Co2BiNO6 (Cmcm)

The starting structure is that of Mg2BiPO6 (Cmcm), with Mg replaced by Co, and P replaced by N.

Method
VASP relaxed the atoms and the lattice in PBE+U, with PBE PAW potentials (N, O, Co, Bi), a 520 eV cutoff, Gaussian smearing of 0.05 eV, U = 3.32 eV on Co d and 4×4×5 k-points along the computed cell's own vectors. r2SCAN was run once at that geometry, with no U, from the same starting spins. The spins are collinear and spin–orbit coupling is left out, so no moment has an orbital part. An atom's moment is the part within a sphere round it, so the atoms' moments needn't add up to the cell's. In a test, such moments on V to Ni lay typically 0.2 to 0.4 μB from measured ordered moments. In a test, a search of spin orders like the one below ended with antiparallel spins for three in four known antiferromagnets, and with parallel ones for seven in eight ferromagnets.

Computing times, on virtual CPUs of a shared server
Method | k-points | Work | Runs | Total CPU time
PBE+U (VASP) | 4×4×5 | 1 cell of 20 atoms, relaxed | 8 | 3.1 h
r2SCAN (VASP) | 4×4×5 | 1 cell of 20 atoms, fixed geometry | 1 | 49 min
A total includes any relaxation, mostly from another method's geometry, and further runs for band edges, spin states, other properties or references, whose cells and meshes can differ.

A machine-learned potential finds that the relaxed structure, once disturbed, distorts and gains about 129 meV per atom or more. The PBE+U formation energy is against the pure elements, each relaxed by the same method but with no U on Co. It includes the fitted corrections of Wang et al. (2021) that the Materials Project uses: −0.687 eV for each O and −1.638 eV for each Co. In a test on known compounds, such values lay typically 0.05 eV per atom from measured enthalpies, and over 0.18 in one case of ten. It doesn't show whether the crystal is stable against other compounds.

Structure
The crystal is orthorhombic (Cmcm). Its 20-atom cell in fractional coordinates:
a, b, c = 7.061, 7.061, 5.19 Å; α, β, γ = 90°, 90°, 112.25°
N 0.2048 0.7952 0.25
N 0.7952 0.2048 0.75
O 0.6704 0.6704 0
O 0.8787 0.1213 0.5121
O 0.1174 0.5975 0.25
O 0.8826 0.4025 0.75
O 0.6704 0.6704 0.5
O 0.4025 0.8826 0.25
O 0.3296 0.3296 0
O 0.3296 0.3296 0.5
O 0.1213 0.8787 0.0121
O 0.5975 0.1174 0.75
O 0.8787 0.1213 0.9879
O 0.1213 0.8787 0.4879
Co 0.0948 0.2691 0.25
Co 0.7309 0.9052 0.25
Co 0.9052 0.7309 0.75
Co 0.2691 0.0948 0.75
Bi 0.3944 0.6056 0.75
Bi 0.6056 0.3944 0.25

Spin moments in μB, in the same order of atoms:
PBE+U: 0.00 0.00 0.00 0.00 0.00 0.00 0.00 0.00 0.00 0.00 0.00 0.00 0.00 0.00 2.68 −2.68 2.68 −2.68 0.00 0.00
r2SCAN: 0.00 0.00 0.00 0.00 0.00 0.00 0.00 0.00 0.00 0.00 0.00 0.00 0.00 0.00 2.63 −2.63 2.63 −2.63 0.00 0.00

Results
Net spin moment of the 20-atom cell: PBE+U gives 0.00 μB, r2SCAN gives 0.00 μB
Formation energy: PBE+U gives −1.003 eV/atom
Volume: PBE+U gives 11.97 Å³ per atom

In PBE+U the state given has antiparallel spins that cancel, and a gap at the computed k-points. Its spins started with sizes of 4 μB on Co. The crystal was first relaxed from a start with parallel spins, and two other patterns of signs were then tried at that geometry. The lower lay 15 meV per atom of Co below the first state, so it was relaxed in its turn and is the one given. The first had parallel spins, with a net moment of 12.00 μB for this cell. An order that wasn't tried may lie lower. The relaxation kept the symmetry of the atoms and their starting spins. Any distortions of under 0.02 Å were then averaged out.